Relaxed structures: In2Ga4N5As

One point defect at a time was put into In2Ga4N5As: Ga vacancy (4-fold site); Ga interstitial; In interstitial. The perfect cell has 36 atoms. Its lattice was held, and the atoms relaxed.

In2Ga4N5As (P3), relaxed in r2SCAN+D3(BJ):
{"group": "P3", "cell": {"a": 5.939, "c": 5.51}, "sites": [["As", "1a", 0, 0, 0.6123], ["Ga", "1c", "2/3", "1/3", 0.9938], ["Ga", "3d", 0.3927, 0.386, 0.4859], ["In", "1a", 0, 0, 0.0777], ["In", "1b", "1/3", "2/3", 0.9869], ["N", "1b", "1/3", "2/3", 0.5921], ["N", "1c", "2/3", "1/3", 0.6293], ["N", "3d", 0.3764, 0.3541, 0.1334]]}

A neutral Ga vacancy (4-fold site) in In2Ga4N5As (P3), 36-atom cell, spin-polarized, relaxed in r2SCAN:
{"group": "R3", "cell": {"a": 10.319, "c": 16.593}, "sites": [["As", "9b", 0.0004, 0.3322, 0.4637], ["Ga", "3a", 0, 0, 0.6699], ["Ga", "3a", 0, 0, 0.9994], ["Ga", "9b", 0.1982, 0.1262, 0.5069], ["Ga", "9b", 0.1991, 0.1267, 0.1668], ["Ga", "9b", 0.2005, 0.1279, 0.8385], ["In", "9b", 0.0022, 0.3289, 0.6424], ["In", "9b", 0.005, 0.6675, 0.0052], ["N", "3a", 0, 0, 0.1208], ["N", "3a", 0, 0, 0.4707], ["N", "3a", 0, 0, 0.7916], ["N", "9b", 0.0022, 0.6673, 0.1356], ["N", "9b", 0.2015, 0.1128, 0.6251], ["N", "9b", 0.2018, 0.1133, 0.9558], ["N", "9b", 0.2174, 0.7719, 0.9473]]}

A neutral Ga vacancy (4-fold site) in In2Ga4N5As (P3), 36-atom cell, spin-polarized, relaxed in PBEsol:
{"group": "R3", "cell": {"a": 10.301, "c": 16.582}, "sites": [["As", "9b", 0.0004, 0.3347, 0.1297], ["Ga", "3a", 0, 0, 0.6701], ["Ga", "3a", 0, 0, 0.9996], ["Ga", "9b", 0.1984, 0.1274, 0.168], ["Ga", "9b", 0.1999, 0.1269, 0.5074], ["Ga", "9b", 0.2003, 0.1289, 0.8385], ["In", "9b", 0.0016, 0.3309, 0.6412], ["In", "9b", 0.0079, 0.6691, 0.0045], ["N", "3a", 0, 0, 0.1204], ["N", "3a", 0, 0, 0.4735], ["N", "3a", 0, 0, 0.7913], ["N", "9b", 0.0027, 0.6676, 0.1349], ["N", "9b", 0.2022, 0.1136, 0.9557], ["N", "9b", 0.2023, 0.1127, 0.6256], ["N", "9b", 0.2178, 0.1135, 0.2809]]}

A neutral Ga vacancy (4-fold site) in In2Ga4N5As (P3), 36-atom cell, spin-polarized, relaxed in r2SCAN+D3(BJ):
{"group": "R3", "cell": {"a": 10.287, "c": 16.53}, "sites": [["As", "9b", 0.0005, 0.3325, 0.4638], ["Ga", "3a", 0, 0, 0.67], ["Ga", "3a", 0, 0, 0.9995], ["Ga", "9b", 0.1981, 0.1261, 0.5066], ["Ga", "9b", 0.1987, 0.1266, 0.167], ["Ga", "9b", 0.2005, 0.1281, 0.8385], ["In", "9b", 0.0021, 0.3289, 0.6422], ["In", "9b", 0.0056, 0.6677, 0.0051], ["N", "3a", 0, 0, 0.1206], ["N", "3a", 0, 0, 0.4697], ["N", "3a", 0, 0, 0.7916], ["N", "9b", 0.0022, 0.6674, 0.1357], ["N", "9b", 0.2013, 0.1129, 0.6251], ["N", "9b", 0.2018, 0.1136, 0.9559], ["N", "9b", 0.2188, 0.7714, 0.9477]]}

A neutral Ga interstitial in In2Ga4N5As (P3), 36-atom cell, relaxed in r2SCAN:
37
Lattice="2.9787 5.1593 5.5311 5.9574 0 -5.5311 -2.9787 5.1593 -5.5311" pbc="T T T"
As 3.066 5.147 -8.964
Ga 0.749 5.166 -8.397
Ga 4.128 7.21 -8.26
Ga 4.03 3.225 -7.917
N 0.868 5.103 -6.467
N 4.018 7.138 -6.318
N 4.107 3.374 -6.043
In 2.985 5.246 -5.959
In 2.861 1.748 -5.456
Ga 5.975 3.493 -5.47
In 0.081 6.816 -5.467
N 3.011 8.63 -3.619
N 5.987 3.481 -3.47
As 2.904 5.127 -3.429
N 2.991 1.753 -3.287
N 0.005 6.864 -3.328
N 5.999 6.926 -3.313
Ga 1.183 8.35 -2.963
Ga 4.114 7.132 -2.933
N 0.006 3.413 -2.788
Ga 4.202 3.188 -2.731
Ga 6.621 5.169 -2.712
Ga 0.654 5.181 -2.572
Ga 1.301 2.03 -2.387
N 1.069 8.626 -1.112
N 4.014 7.061 -1.033
N 4.181 3.311 -0.785
N 6.75 5.123 -0.775
N 0.83 5.119 -0.648
In 3.017 5.149 -0.551
Ga 2.948 8.645 -0.614
N 1.038 1.925 -0.525
Ga 5.986 3.48 -0.077
In 0.079 7.017 -0.014
Ga 2.495 7.514 1.268
As 3.01 5.266 2.077
In 2.947 5.187 5.071

A neutral Ga interstitial in In2Ga4N5As (P3), 36-atom cell, relaxed in PBEsol:
37
Lattice="2.9736 5.1504 5.5273 5.9472 0 -5.5273 -2.9736 5.1504 -5.5273" pbc="T T T"
As 3.059 5.142 -8.963
Ga 0.743 5.16 -8.384
Ga 4.121 7.2 -8.257
Ga 4.04 3.238 -7.904
N 0.857 5.094 -6.448
N 3.997 7.124 -6.316
N 4.105 3.377 -6.03
In 2.969 5.237 -5.95
Ga 5.968 3.492 -5.458
In 0.072 6.81 -5.464
In 2.86 1.75 -5.445
N 3.014 8.614 -3.611
N 5.981 3.48 -3.468
As 2.92 5.129 -3.421
N 2.986 1.754 -3.287
N 0.003 6.841 -3.331
N 6.022 6.927 -3.327
Ga 1.193 8.311 -2.962
Ga 4.132 7.135 -2.925
N 0.015 3.405 -2.83
Ga 4.201 3.18 -2.724
Ga 6.617 5.163 -2.708
Ga 0.661 5.168 -2.581
Ga 1.295 2.027 -2.392
N 1.05 8.606 -1.107
N 4.011 7.061 -1.018
N 4.17 3.305 -0.779
N 6.733 5.121 -0.77
N 0.83 5.11 -0.653
Ga 2.926 8.631 -0.61
N 1.027 1.924 -0.524
In 3.016 5.144 -0.549
Ga 5.972 3.478 -0.07
In 0.055 6.997 -0.031
Ga 2.442 7.449 1.254
As 3.022 5.232 2.086
In 2.935 5.182 5.065

A neutral Ga interstitial in In2Ga4N5As (P3), 36-atom cell, relaxed in r2SCAN+D3(BJ):
37
Lattice="2.9696 5.1435 5.5098 5.9392 0 -5.5098 -2.9696 5.1435 -5.5098" pbc="T T T"
As 3.06 5.13 -8.932
Ga 0.75 5.15 -8.369
Ga 4.116 7.189 -8.23
Ga 4.015 3.212 -7.886
N 0.87 5.089 -6.444
N 4.009 7.118 -6.292
N 4.093 3.363 -6.016
In 2.98 5.232 -5.939
In 2.846 1.743 -5.433
Ga 5.956 3.483 -5.448
In 0.083 6.793 -5.445
N 3.003 8.603 -3.606
N 5.968 3.47 -3.456
As 2.89 5.108 -3.418
N 2.982 1.747 -3.274
N 0.005 6.843 -3.314
N 5.978 6.903 -3.3
Ga 1.182 8.324 -2.954
Ga 4.098 7.107 -2.926
N 0.004 3.401 -2.773
Ga 4.189 3.178 -2.722
Ga 6.6 5.153 -2.703
Ga 0.649 5.165 -2.562
Ga 1.299 2.023 -2.377
N 1.067 8.603 -1.108
N 4 7.039 -1.032
N 4.168 3.301 -0.781
N 6.728 5.11 -0.771
N 0.827 5.104 -0.643
In 3.006 5.133 -0.551
Ga 2.941 8.622 -0.609
N 1.036 1.919 -0.518
Ga 5.968 3.47 -0.077
In 0.082 7 -0.012
Ga 2.488 7.487 1.263
As 3.003 5.248 2.07
In 2.936 5.174 5.05

A neutral In interstitial in In2Ga4N5As (P3), 36-atom cell, relaxed in r2SCAN:
37
Lattice="2.9787 5.1593 5.5311 5.9574 0 -5.5311 -2.9787 5.1593 -5.5311" pbc="T T T"
As 2.874 5.171 -8.928
Ga 0.544 5.083 -8.393
Ga 4.133 3.153 -8.21
Ga 3.994 7.27 -7.961
N 0.883 4.947 -6.543
N 4.192 3.372 -6.277
N 3.863 7.088 -6.089
In 2.932 5.129 -5.989
In 3.004 1.737 -5.533
In -0.713 5.655 -4.226
N 5.989 3.409 -3.495
N -0.031 3.512 -3.51
N 2.891 8.549 -3.522
As 2.925 5.2 -3.444
N 2.943 1.748 -3.323
N 5.95 6.883 -3.311
Ga 1.029 1.996 -2.87
Ga 4.168 3.268 -2.875
Ga 6.594 5.136 -2.731
Ga 4.106 7.183 -2.748
Ga 1.166 8.276 -2.612
N -0.037 6.793 -2.489
Ga 0.86 4.994 -2.319
N 0.856 1.962 -0.971
N 4.251 3.5 -0.953
N 6.737 5.033 -0.777
N 3.988 7.093 -0.801
N 1.211 8.553 -0.681
In 3.035 1.868 -0.609
N 0.923 4.971 -0.464
In 3.08 5.189 -0.363
Ga 3.03 8.594 -0.118
Ga 0.034 3.363 0.047
Ga 5.901 3.463 0.039
In 0 6.889 -0.007
As 2.968 5.065 2.144
In 2.927 5.184 5.004

A neutral In interstitial in In2Ga4N5As (P3), 36-atom cell, relaxed in PBEsol:
37
Lattice="2.9736 5.1504 5.5273 5.9472 0 -5.5273 -2.9736 5.1504 -5.5273" pbc="T T T"
As 2.848 5.156 -8.914
Ga 0.514 5.08 -8.383
Ga 4.13 3.144 -8.208
Ga 3.981 7.254 -7.952
N 0.877 4.955 -6.533
N 4.193 3.365 -6.274
N 3.856 7.07 -6.076
In 2.929 5.114 -5.989
In 3.004 1.735 -5.532
In -0.735 5.647 -4.227
N 5.981 3.4 -3.495
N -0.03 3.5 -3.512
N 2.881 8.533 -3.52
As 2.917 5.199 -3.448
N 2.937 1.75 -3.335
N 5.941 6.869 -3.315
Ga 1.033 1.989 -2.869
Ga 4.158 3.263 -2.881
Ga 6.58 5.126 -2.73
Ga 4.104 7.18 -2.746
Ga 1.161 8.25 -2.615
N -0.043 6.773 -2.479
Ga 0.852 4.975 -2.323
N 0.872 1.952 -0.965
N 4.25 3.509 -0.958
N 6.732 5.025 -0.777
N 3.987 7.09 -0.8
N 1.207 8.534 -0.681
In 3.046 1.878 -0.592
N 0.927 4.962 -0.461
In 3.076 5.192 -0.37
Ga 3.025 8.586 -0.106
Ga 5.894 3.46 0.044
In 0 6.873 -0.005
Ga 0.043 3.351 0.052
As 2.964 5.051 2.138
In 2.927 5.17 5

A neutral In interstitial in In2Ga4N5As (P3), 36-atom cell, relaxed in r2SCAN+D3(BJ):
37
Lattice="2.9696 5.1435 5.5098 5.9392 0 -5.5098 -2.9696 5.1435 -5.5098" pbc="T T T"
As 2.857 5.153 -8.893
Ga 0.534 5.07 -8.358
Ga 4.12 3.144 -8.181
Ga 3.979 7.246 -7.929
N 0.875 4.939 -6.512
N 4.182 3.364 -6.254
N 3.85 7.065 -6.06
In 2.922 5.112 -5.968
In 2.999 1.732 -5.513
In -0.719 5.638 -4.211
N 5.971 3.396 -3.483
N -0.03 3.5 -3.5
N 2.88 8.523 -3.507
As 2.914 5.187 -3.432
N 2.934 1.745 -3.313
N 5.933 6.86 -3.298
Ga 1.027 1.986 -2.862
Ga 4.153 3.26 -2.87
Ga 6.574 5.118 -2.723
Ga 4.094 7.163 -2.74
Ga 1.161 8.244 -2.603
N -0.039 6.766 -2.474
Ga 0.857 4.973 -2.311
N 0.857 1.954 -0.968
N 4.243 3.497 -0.955
N 6.718 5.017 -0.775
N 3.98 7.076 -0.798
N 1.208 8.525 -0.676
In 3.03 1.873 -0.596
N 0.924 4.953 -0.459
In 3.073 5.179 -0.366
Ga 3.023 8.569 -0.112
Ga 0.037 3.35 0.048
Ga 5.883 3.455 0.041
In 0 6.865 -0.006
As 2.959 5.045 2.134
In 2.92 5.166 4.982
